Relaxed structures: TiRhGe

The outermost plane of Rh on both faces of a (11-20) film of TiRhGe was replaced by Co, Cu or Ir. The film has 24 atoms in its cell. They relaxed, at the in-plane lattice that an earlier step gave it.

A (11-20) film of TiRhGe, about 9 Å thick (on the ordered crystal's own axes), relaxed in PBEsol:
24
Lattice="5.3507 0 0 0 7.4662 0 0 0 19.4659" pbc="T T F"
Ge 1.338 1.45 6.325
Ge 4.013 6.016 6.325
Rh 4.013 1.034 6.508
Rh 1.338 6.432 6.508
Ti 0 3.733 6.675
Ti 2.675 3.733 6.675
Ti 0 0 8.562
Ti 2.675 0 8.562
Ge 4.013 2.476 8.586
Ge 1.338 4.99 8.586
Rh 1.338 2.455 8.757
Rh 4.013 5.011 8.757
Rh 4.013 1.278 10.709
Rh 1.338 6.188 10.709
Ge 1.338 1.257 10.88
Ti 0 3.733 10.904
Ti 2.675 3.733 10.904
Ge 4.013 6.209 10.88
Ti 0 0 12.791
Ti 2.675 0 12.791
Rh 1.338 2.699 12.958
Rh 4.013 4.767 12.958
Ge 4.013 2.283 13.141
Ge 1.338 5.184 13.141

A (11-20) film of TiRhGe, about 9 Å thick (on the ordered crystal's own axes), relaxed in r2SCAN:
24
Lattice="5.3507 0 0 0 7.4662 0 0 0 19.4659" pbc="T T F"
Ge 1.338 1.457 6.288
Ge 4.013 6.009 6.288
Rh 4.013 1.029 6.472
Rh 1.338 6.438 6.472
Ti 0 3.733 6.651
Ti 2.675 3.733 6.651
Ti 0 0 8.542
Ti 2.675 0 8.542
Ge 4.013 2.472 8.578
Ge 1.338 4.994 8.578
Rh 1.338 2.451 8.75
Rh 4.013 5.015 8.75
Rh 4.013 1.282 10.716
Rh 1.338 6.184 10.716
Ge 1.338 1.261 10.888
Ti 0 3.733 10.924
Ti 2.675 3.733 10.924
Ge 4.013 6.205 10.888
Ti 0 0 12.815
Ti 2.675 0 12.815
Rh 1.338 2.705 12.994
Rh 4.013 4.762 12.994
Ge 4.013 2.276 13.178
Ge 1.338 5.19 13.178

A (11-20) film of TiRhGe, about 9 Å thick (on the ordered crystal's own axes), with Co for the outermost Rh, spin-polarized, relaxed in PBEsol:
24
Lattice="5.3507 0 0 0 7.4662 0 0 0 19.8163" pbc="T T F"
Ge 1.338 1.392 6.574
Ge 4.013 6.074 6.574
Co 4.013 1.02 6.829
Co 1.338 6.446 6.829
Ti 0 3.733 6.853
Ti 2.675 3.733 6.853
Ti 0 0 8.669
Ti 2.675 0 8.669
Ge 4.013 2.455 8.768
Ge 1.338 5.011 8.768
Rh 1.338 2.488 8.94
Rh 4.013 4.978 8.94
Rh 4.013 1.245 10.876
Rh 1.338 6.222 10.876
Ge 1.338 1.278 11.048
Ge 4.013 6.188 11.048
Ti 0 3.733 11.147
Ti 2.675 3.733 11.147
Ti 0 0 12.964
Ti 2.675 0 12.964
Co 1.338 2.713 12.987
Co 4.013 4.753 12.987
Ge 4.013 2.341 13.242
Ge 1.338 5.126 13.242

A (11-20) film of TiRhGe, about 9 Å thick (on the ordered crystal's own axes), with Co for the outermost Rh, spin-polarized, relaxed in r2SCAN (doubtful):
24
Lattice="5.3507 0 0 0 7.4662 0 0 0 19.8163" pbc="T T F"
Ge 1.338 1.404 6.551
Ge 4.013 6.062 6.551
Co 4.013 1.091 6.682
Co 1.338 6.376 6.682
Ti 0 3.733 6.816
Ti 2.675 3.733 6.816
Ti 0 0 8.625
Ti 2.675 0 8.625
Ge 4.013 2.432 8.781
Ge 1.338 5.034 8.781
Rh 1.338 2.511 8.911
Rh 4.013 4.955 8.911
Rh 4.013 1.222 10.905
Rh 1.338 6.244 10.905
Ge 1.338 1.301 11.036
Ge 4.013 6.166 11.036
Ti 0 3.733 11.191
Ti 2.675 3.733 11.191
Ti 0 0 13
Ti 2.675 0 13
Co 1.338 2.642 13.134
Co 4.013 4.824 13.134
Ge 4.013 2.329 13.265
Ge 1.338 5.137 13.265

A (11-20) film of TiRhGe, about 9 Å thick (on the ordered crystal's own axes), with Cu for the outermost Rh, relaxed in PBEsol:
24
Lattice="5.3507 0 0 0 7.4662 0 0 0 19.8163" pbc="T T F"
Cu 4.013 1.212 6.619
Ge 1.338 1.375 6.584
Ge 4.013 6.091 6.584
Cu 1.338 6.254 6.619
Ti 0 3.733 6.843
Ti 2.675 3.733 6.843
Ti 0 0 8.668
Ti 2.675 0 8.668
Ge 4.013 2.462 8.812
Ge 1.338 5.004 8.812
Rh 1.338 2.491 8.9
Rh 4.013 4.975 8.9
Rh 4.013 1.242 10.916
Rh 1.338 6.225 10.916
Ge 1.338 1.271 11.004
Ge 4.013 6.195 11.004
Ti 0 3.733 11.148
Ti 2.675 3.733 11.148
Ti 0 0 12.973
Ti 2.675 0 12.973
Ge 4.013 2.358 13.232
Cu 1.338 2.521 13.197
Cu 4.013 4.945 13.197
Ge 1.338 5.108 13.232

A (11-20) film of TiRhGe, about 9 Å thick (on the ordered crystal's own axes), with Cu for the outermost Rh, relaxed in r2SCAN:
24
Lattice="5.3507 0 0 0 7.4662 0 0 0 19.8163" pbc="T T F"
Ge 1.338 1.39 6.544
Ge 4.013 6.076 6.544
Cu 4.013 1.206 6.572
Cu 1.338 6.261 6.572
Ti 0 3.733 6.824
Ti 2.675 3.733 6.824
Ti 0 0 8.634
Ti 2.675 0 8.634
Ge 4.013 2.46 8.804
Ge 1.338 5.006 8.804
Rh 1.338 2.485 8.894
Rh 4.013 4.981 8.894
Rh 4.013 1.248 10.922
Rh 1.338 6.218 10.922
Ge 1.338 1.273 11.012
Ge 4.013 6.193 11.012
Ti 0 3.733 11.182
Ti 2.675 3.733 11.182
Ti 0 0 12.992
Ti 2.675 0 12.992
Cu 1.338 2.527 13.244
Cu 4.013 4.939 13.244
Ge 4.013 2.343 13.272
Ge 1.338 5.123 13.272

A (11-20) film of TiRhGe, about 9 Å thick (on the ordered crystal's own axes), with Ir for the outermost Rh, relaxed in PBEsol:
24
Lattice="5.3507 0 0 0 7.4662 0 0 0 19.8163" pbc="T T F"
Ge 1.338 1.386 6.486
Ge 4.013 6.08 6.486
Ir 4.013 1.236 6.711
Ir 1.338 6.231 6.711
Ti 0 3.733 6.832
Ti 2.675 3.733 6.832
Ti 0 0 8.678
Ti 2.675 0 8.678
Ge 4.013 2.509 8.839
Ge 1.338 4.958 8.839
Rh 1.338 2.474 8.907
Rh 4.013 4.992 8.907
Rh 4.013 1.259 10.909
Rh 1.338 6.207 10.909
Ge 1.338 1.224 10.978
Ge 4.013 6.242 10.978
Ti 0 3.733 11.139
Ti 2.675 3.733 11.139
Ti 0 0 12.984
Ti 2.675 0 12.984
Ir 1.338 2.497 13.105
Ir 4.013 4.969 13.105
Ge 4.013 2.347 13.33
Ge 1.338 5.119 13.33

A (11-20) film of TiRhGe, about 9 Å thick (on the ordered crystal's own axes), with Ir for the outermost Rh, relaxed in r2SCAN:
24
Lattice="5.3507 0 0 0 7.4662 0 0 0 19.8163" pbc="T T F"
Ge 1.338 1.396 6.454
Ge 4.013 6.07 6.454
Ir 4.013 1.232 6.679
Ir 1.338 6.234 6.679
Ti 0 3.733 6.808
Ti 2.675 3.733 6.808
Ti 0 0 8.661
Ti 2.675 0 8.661
Ge 4.013 2.5 8.825
Ge 1.338 4.966 8.825
Rh 1.338 2.478 8.907
Rh 4.013 4.989 8.907
Rh 4.013 1.255 10.909
Rh 1.338 6.211 10.909
Ge 1.338 1.233 10.991
Ge 4.013 6.234 10.991
Ti 0 3.733 11.156
Ti 2.675 3.733 11.156
Ti 0 0 13.009
Ti 2.675 0 13.009
Ir 1.338 2.501 13.137
Ir 4.013 4.965 13.137
Ge 4.013 2.337 13.362
Ge 1.338 5.129 13.362
